Relaxed structures: Ge2Sc2Te5

In Ge2Sc2Te5, every Sc atom was replaced by V, Ga or Au. Each began in the structure of Ge2Sc2Te5, and the atoms and the lattice relaxed within its symmetry.

Ge2Ga2Te5 (P-3m1), held on the lattice of Ge2Sc2Te5, relaxed in rev-vdW-DF2 (VASP):
{"group": "P-3m1", "cell": {"a": 4.169, "c": 17.059}, "sites": [["Ga", "2c", 0, 0, 0.3193], ["Ge", "2d", "1/3", "2/3", 0.105], ["Te", "1a", 0, 0, 0], ["Te", "2d", "1/3", "2/3", 0.3988], ["Te", "2d", "1/3", "2/3", 0.7978]]}
